Relaxed structures: GaAlNAs

In GaAlNAs, one Al atom in 7 was replaced by In, Sn or Hg. All runs used one cell of 28 atoms, in which the atoms and the lattice relaxed.

GaAlNAs (R3m), relaxed in PBEsol (VASP):
{"group": "R3m", "cell": {"a": 3.496, "c": 18.155}, "sites": [["Al", "3a", 0, 0, 0.4843], ["As", "3a", 0, 0, 0.6206], ["Ga", "3a", 0, 0, 0.0183], ["N", "3a", 0, 0, 0.1269]]}

In substituting for Al in GaAlNAs (R3m), 1 in 7, relaxed in PBEsol (VASP):
{"group": "R3", "cell": {"a": 9.368, "c": 18.161}, "sites": [["Al", "9b", 0.0468, 0.8169, 0.4373], ["Al", "9b", 0.1386, 0.4365, 0.7686], ["As", "3a", 0, 0, 0.9147], ["As", "9b", 0.0473, 0.8135, 0.5752], ["As", "9b", 0.1462, 0.4284, 0.9045], ["Ga", "3a", 0, 0, 0.3023], ["Ga", "9b", 0.0465, 0.8037, 0.9711], ["Ga", "9b", 0.1369, 0.4202, 0.3041], ["In", "3a", 0, 0, 0.7698], ["N", "3a", 0, 0, 0.4114], ["N", "9b", 0.0415, 0.8035, 0.0793], ["N", "9b", 0.1111, 0.3881, 0.4104]]}

Sn substituting for Al in GaAlNAs (R3m), 1 in 7, relaxed in PBEsol (VASP):
{"group": "R3", "cell": {"a": 9.435, "c": 18.027}, "sites": [["Al", "9b", 0.0475, 0.8214, 0.4383], ["Al", "9b", 0.136, 0.4407, 0.7688], ["As", "3a", 0, 0, 0.9107], ["As", "9b", 0.0467, 0.8157, 0.5774], ["As", "9b", 0.149, 0.4282, 0.9047], ["Ga", "3a", 0, 0, 0.3025], ["Ga", "9b", 0.0437, 0.8041, 0.9703], ["Ga", "9b", 0.1327, 0.4145, 0.3051], ["N", "3a", 0, 0, 0.412], ["N", "9b", 0.0372, 0.8027, 0.079], ["N", "9b", 0.0975, 0.3712, 0.4111], ["Sn", "3a", 0, 0, 0.7608]]}

Hg substituting for Al in GaAlNAs (R3m), 1 in 7, relaxed in PBEsol (VASP):
{"group": "R3", "cell": {"a": 9.335, "c": 18.226}, "sites": [["Al", "9b", 0.0478, 0.8168, 0.4369], ["Al", "9b", 0.1384, 0.4348, 0.768], ["As", "3a", 0, 0, 0.9177], ["As", "9b", 0.0479, 0.8138, 0.5748], ["As", "9b", 0.146, 0.4284, 0.9034], ["Ga", "3a", 0, 0, 0.3022], ["Ga", "9b", 0.0475, 0.8025, 0.9718], ["Ga", "9b", 0.1372, 0.42, 0.3043], ["Hg", "3a", 0, 0, 0.7777], ["N", "3a", 0, 0, 0.4109], ["N", "9b", 0.0417, 0.8024, 0.0794], ["N", "9b", 0.1073, 0.3834, 0.4085]]}
